Relaxed structures: Mo2SSe3

One point defect at a time was put into Mo2SSe3: Mo vacancy (next to 3 S and 3 Se); Se-on-Mo antisite (next to 6 Se). The perfect cell has 24 atoms. Its lattice was held, and the atoms relaxed.

A neutral Mo vacancy (next to 3 S and 3 Se) in Mo2SSe3 (P3m1), 24-atom cell, spin-polarized, relaxed in r2SCAN+D3(BJ) (VASP):
{"group": "P3m1", "cell": {"a": 6.535, "c": 12.829}, "sites": [["Mo", "1b", "1/3", "2/3", 0.2556], ["Mo", "3d", 0.3333, 0.1667, 0.2546], ["Mo", "3d", 0.5051, 0.0102, 0.7347], ["S", "1b", "1/3", "2/3", 0.6208], ["S", "3d", 0.3258, 0.1629, 0.629], ["Se", "1a", 0, 0, 0.1242], ["Se", "1a", 0, 0, 0.3846], ["Se", "1b", "1/3", "2/3", 0.8639], ["Se", "3d", 0.0011, 0.5005, 0.1247], ["Se", "3d", 0.3463, 0.1731, 0.8746], ["Se", "3d", 0.5005, 0.001, 0.3851]]}

A neutral Se-on-Mo antisite (next to 6 Se) in Mo2SSe3 (P3m1), 24-atom cell, relaxed in r2SCAN+D3(BJ) (VASP):
24
Lattice="6.5351 0 0 -3.2676 5.6596 0 0 0 12.8294" pbc="T T T"
Se 1.609 0.837 1.546
Se 4.778 0.885 1.5
Se -0.116 3.824 1.546
Se 3.204 3.75 1.604
Mo 3.24 1.804 3.24
Mo 1.537 4.754 3.24
Mo -1.709 4.686 3.264
Se 0.605 2.249 3.386
Se 4.935 0.976 4.809
Se 3.199 3.747 4.91
Se 1.712 0.816 5.064
Se -0.083 3.924 5.064
S -0.033 1.88 8.033
S 3.24 1.879 8.027
S -1.667 4.711 8.032
S 1.602 4.716 8.027
Mo 1.603 0.939 9.537
Mo 4.869 0.938 9.542
Mo -0.03 3.768 9.537
Mo 3.233 3.766 9.533
Se -0.031 1.882 11.22
Se 3.233 1.884 11.221
Se -1.668 4.71 11.217
Se 1.603 4.708 11.221

A neutral Se-on-Mo antisite (next to 6 Se) in Mo2SSe3 (P3m1), 24-atom cell, relaxed in PBE+D3(BJ) (GPAW):
24
Lattice="6.4847 0 0 -3.2424 5.6159 0 0 0 12.5414" pbc="T T T"
Se 1.614 0.827 1.427
Se 4.789 0.906 1.448
Se -0.11 3.813 1.427
Se 3.175 3.718 1.506
Mo 3.215 1.794 3.166
Mo -1.706 4.644 3.182
Mo 1.529 4.715 3.166
Se 0.576 2.217 3.281
Se 4.884 0.961 4.784
Se 3.171 3.716 4.85
Se 1.696 0.809 4.998
Se -0.084 3.892 4.998
S -0.033 1.866 7.81
S 3.215 1.863 7.802
S -1.657 4.673 7.809
S 1.588 4.681 7.802
Mo 1.591 0.931 9.324
Mo 4.83 0.93 9.329
Mo -0.031 3.74 9.324
Mo 3.204 3.735 9.321
Se -0.031 1.867 11.023
Se 3.209 1.866 11.029
Se -1.657 4.672 11.022
Se 1.588 4.673 11.029
